Relaxed structures: HfIrRhSn

One point defect at a time was put into HfIrRhSn: Sn vacancy; Hf vacancy; Ir vacancy. The perfect cell has 32 atoms. Its lattice was held, and the atoms relaxed.

A neutral Sn vacancy in HfIrRhSn (I-4m2), 32-atom cell, relaxed in r2SCAN:
{"group": "I-4m2", "cell": {"a": 8.453, "c": 15.035}, "sites": [["Hf", "2c", 0, 0.5, 0.25], ["Hf", "2d", 0, 0.5, 0.75], ["Hf", "4e", 0, 0, 0.2458], ["Hf", "8g", 0.2308, 0.2308, 0.5], ["Ir", "8i", 0, 0.2478, 0.3706], ["Ir", "8i", 0, 0.2517, 0.8778], ["Rh", "8i", 0, 0.2473, 0.6279], ["Rh", "8i", 0, 0.2504, 0.122], ["Sn", "2a", 0, 0, 0], ["Sn", "4f", 0, 0.5, 0.0011], ["Sn", "8h", 0.2493, 0.2507, 0.75]]}

A neutral Sn vacancy in HfIrRhSn (I-4m2), 32-atom cell, relaxed in PBEsol:
{"group": "I-4m2", "cell": {"a": 8.394, "c": 15.016}, "sites": [["Hf", "2c", 0, 0.5, 0.25], ["Hf", "2d", 0, 0.5, 0.75], ["Hf", "4e", 0, 0, 0.2455], ["Hf", "8g", 0.2307, 0.2307, 0.5], ["Ir", "8i", 0, 0.2473, 0.3709], ["Ir", "8i", 0, 0.2517, 0.878], ["Rh", "8i", 0, 0.2471, 0.6278], ["Rh", "8i", 0, 0.2505, 0.1219], ["Sn", "2a", 0, 0, 0], ["Sn", "4f", 0, 0.5, 0.0011], ["Sn", "8h", 0.2493, 0.2507, 0.75]]}

A neutral Hf vacancy in HfIrRhSn (I-4m2), 32-atom cell, relaxed in r2SCAN:
{"group": "I-4m2", "cell": {"a": 8.453, "c": 15.035}, "sites": [["Hf", "2b", 0, 0, 0.5], ["Hf", "4f", 0, 0.5, 0.0006], ["Hf", "8h", 0.2493, 0.2507, 0.75], ["Ir", "8i", 0, 0.2486, 0.6224], ["Ir", "8i", 0, 0.2561, 0.1311], ["Rh", "8i", 0, 0.2472, 0.378], ["Rh", "8i", 0, 0.2541, 0.8712], ["Sn", "2c", 0, 0.5, 0.25], ["Sn", "2d", 0, 0.5, 0.75], ["Sn", "4e", 0, 0, 0.249], ["Sn", "8g", 0.2313, 0.2313, 0]]}

A neutral Hf vacancy in HfIrRhSn (I-4m2), 32-atom cell, relaxed in PBEsol:
{"group": "I-4m2", "cell": {"a": 8.394, "c": 15.016}, "sites": [["Hf", "2b", 0, 0, 0.5], ["Hf", "4f", 0, 0.5, 0.0006], ["Hf", "8h", 0.2493, 0.2507, 0.75], ["Ir", "8i", 0, 0.2487, 0.6222], ["Ir", "8i", 0, 0.2554, 0.1309], ["Rh", "8i", 0, 0.2473, 0.3781], ["Rh", "8i", 0, 0.2536, 0.8712], ["Sn", "2c", 0, 0.5, 0.25], ["Sn", "2d", 0, 0.5, 0.75], ["Sn", "4e", 0, 0, 0.2496], ["Sn", "8g", 0.2311, 0.2311, 0]]}

A neutral Ir vacancy in HfIrRhSn (I-4m2), 32-atom cell, relaxed in r2SCAN:
{"group": "I-4m2", "cell": {"a": 8.453, "c": 15.035}, "sites": [["Hf", "8i", 0, 0.2469, 0.1273], ["Hf", "8i", 0, 0.2485, 0.6227], ["Ir", "2d", 0, 0.5, 0.75], ["Ir", "4e", 0, 0, 0.2505], ["Ir", "8g", 0.2493, 0.2493, 0], ["Rh", "2a", 0, 0, 0], ["Rh", "2b", 0, 0, 0.5], ["Rh", "4f", 0, 0.5, 0.0093], ["Rh", "8h", 0.2456, 0.2544, 0.75], ["Sn", "8i", 0, 0.2542, 0.8765], ["Sn", "8i", 0, 0.2569, 0.3669]]}

A neutral Ir vacancy in HfIrRhSn (I-4m2), 32-atom cell, relaxed in PBEsol:
{"group": "I-4m2", "cell": {"a": 8.394, "c": 15.016}, "sites": [["Hf", "8i", 0, 0.2468, 0.1274], ["Hf", "8i", 0, 0.2483, 0.6226], ["Ir", "2d", 0, 0.5, 0.75], ["Ir", "4e", 0, 0, 0.2505], ["Ir", "8g", 0.2494, 0.2494, 0], ["Rh", "2a", 0, 0, 0], ["Rh", "2b", 0, 0, 0.5], ["Rh", "4f", 0, 0.5, 0.0087], ["Rh", "8h", 0.2451, 0.2549, 0.75], ["Sn", "8i", 0, 0.2541, 0.8766], ["Sn", "8i", 0, 0.2573, 0.3668]]}

A neutral Ir vacancy in HfIrRhSn (I-4m2), 32-atom cell, relaxed in r2SCAN+SOC:
{"group": "I-4m2", "cell": {"a": 8.448, "c": 15.04}, "sites": [["Hf", "8i", 0, 0.247, 0.1273], ["Hf", "8i", 0, 0.2485, 0.6228], ["Ir", "2d", 0, 0.5, 0.75], ["Ir", "4e", 0, 0, 0.2504], ["Ir", "8g", 0.2493, 0.2493, 0], ["Rh", "2a", 0, 0, 0], ["Rh", "2b", 0, 0, 0.5], ["Rh", "4f", 0, 0.5, 0.0093], ["Rh", "8h", 0.2457, 0.2543, 0.75], ["Sn", "8i", 0, 0.2541, 0.8766], ["Sn", "8i", 0, 0.2567, 0.367]]}
